Relaxed structures: GeSi4C

One point defect at a time was put into GeSi4C: Ge vacancy; Si-on-Ge antisite; O interstitial. The perfect cell has 24 atoms. Its lattice was held, and the atoms relaxed.

A neutral Ge vacancy in GeSi4C (P3m1), 24-atom cell, relaxed in r2SCAN:
{"group": "P3m1", "cell": {"a": 7.258, "c": 9.008}, "sites": [["C", "1c", "2/3", "1/3", 0.2553], ["C", "3d", 0.163, 0.3259, 0.2579], ["Ge", "3d", 0.004, 0.502, 0.5729], ["Si", "1a", 0, 0, 0.8014], ["Si", "1b", "1/3", "2/3", 0.1986], ["Si", "1b", "1/3", "2/3", 0.9353], ["Si", "1c", "2/3", "1/3", 0.4657], ["Si", "3d", 0.1437, 0.2874, 0.4685], ["Si", "3d", 0.3168, 0.1584, 0.9299], ["Si", "3d", 0.3298, 0.1649, 0.1904], ["Si", "3d", 0.5022, 0.0044, 0.8375]]}

A neutral Ge vacancy in GeSi4C (P3m1), 24-atom cell, relaxed in PBEsol:
{"group": "P3m1", "cell": {"a": 7.208, "c": 9.032}, "sites": [["C", "1c", "2/3", "1/3", 0.2527], ["C", "3d", 0.161, 0.3221, 0.26], ["Ge", "3d", 0.0142, 0.5071, 0.5724], ["Si", "1a", 0, 0, 0.7836], ["Si", "1b", "1/3", "2/3", 0.2064], ["Si", "1b", "1/3", "2/3", 0.9422], ["Si", "1c", "2/3", "1/3", 0.4625], ["Si", "3d", 0.127, 0.2541, 0.4696], ["Si", "3d", 0.3092, 0.1546, 0.9296], ["Si", "3d", 0.325, 0.1625, 0.1912], ["Si", "3d", 0.5023, 0.0047, 0.8374]]}

A neutral Si-on-Ge antisite in GeSi4C (P3m1), 24-atom cell, relaxed in r2SCAN:
{"group": "P3m1", "cell": {"a": 7.258, "c": 9.008}, "sites": [["C", "1a", 0, 0, 0.2541], ["C", "3d", 0.0007, 0.5004, 0.255], ["Ge", "3d", 0.3334, 0.1667, 0.5713], ["Si", "1a", 0, 0, 0.4658], ["Si", "1b", "1/3", "2/3", 0.5696], ["Si", "1b", "1/3", "2/3", 0.8305], ["Si", "1c", "2/3", "1/3", 0.1928], ["Si", "1c", "2/3", "1/3", 0.9324], ["Si", "3d", 0.0033, 0.5016, 0.4668], ["Si", "3d", 0.1671, 0.3342, 0.192], ["Si", "3d", 0.1673, 0.3345, 0.9316], ["Si", "3d", 0.3331, 0.1666, 0.8348]]}

A neutral Si-on-Ge antisite in GeSi4C (P3m1), 24-atom cell, relaxed in PBEsol:
{"group": "P3m1", "cell": {"a": 7.208, "c": 9.032}, "sites": [["C", "1c", "2/3", "1/3", 0.2521], ["C", "3d", 0.1664, 0.3327, 0.2533], ["Ge", "3d", 0.0003, 0.5001, 0.5726], ["Si", "1a", 0, 0, 0.5704], ["Si", "1a", 0, 0, 0.8297], ["Si", "1b", "1/3", "2/3", 0.1944], ["Si", "1b", "1/3", "2/3", 0.9347], ["Si", "1c", "2/3", "1/3", 0.4627], ["Si", "3d", 0.1648, 0.3297, 0.4639], ["Si", "3d", 0.3317, 0.1659, 0.9338], ["Si", "3d", 0.3324, 0.1662, 0.1935], ["Si", "3d", 0.5002, 0.0003, 0.8348]]}

A neutral O interstitial in GeSi4C (P3m1), 24-atom cell, relaxed in r2SCAN:
25
Lattice="7.2584 0 0 -3.6292 6.2859 0 0 0 9.008" pbc="T T T"
Si 0.289 1.928 1.635
O -1.13 2.748 1.712
Si 1.691 5.31 1.746
Si 3.47 2.213 1.789
Si -1.996 5.317 1.789
C 3.578 0.03 2.304
C 0.056 0.073 2.314
C 1.78 3.058 2.314
C 5.05 3.37 2.405
Si -0.018 0.077 4.212
Si 1.739 3.12 4.212
Si 0.012 6.279 4.186
Si 5.267 3.245 4.3
Ge 1.858 1.023 5.152
Ge 5.412 1.109 5.156
Ge -0.069 4.188 5.156
Ge 3.46 4.288 5.215
Si 1.991 0.946 7.479
Si 5.509 1.081 7.548
Si 0.003 4.117 7.548
Si 3.576 4.221 7.57
Si 0.195 1.982 8.321
Si 3.689 2.125 8.446
Si -1.81 5.171 8.446
Si 1.762 5.269 8.422

A neutral O interstitial in GeSi4C (P3m1), 24-atom cell, relaxed in PBEsol:
25
Lattice="7.208 0 0 -3.604 6.2423 0 0 0 9.0325" pbc="T T T"
Si 0.303 1.906 1.635
O -1.137 2.737 1.648
Si 3.425 2.174 1.805
Si -1.972 5.31 1.805
Si 1.699 5.262 1.807
C 0.03 0.072 2.311
C 3.517 0.05 2.289
C 1.755 3.059 2.311
C 5.026 3.341 2.384
Si -0.033 0.076 4.201
Si 1.72 3.111 4.201
Si 0.012 6.235 4.166
Si 5.236 3.219 4.28
Ge 1.841 1.018 5.164
Ge 5.366 1.101 5.197
Ge -0.073 4.166 5.197
Ge 3.437 4.258 5.24
Si 2.02 0.914 7.483
Si 5.482 1.074 7.582
Si 0.009 4.079 7.582
Si 3.539 4.199 7.594
Si 0.231 1.947 8.344
Si 3.673 2.118 8.491
Si -1.799 5.124 8.491
Si 1.742 5.237 8.495
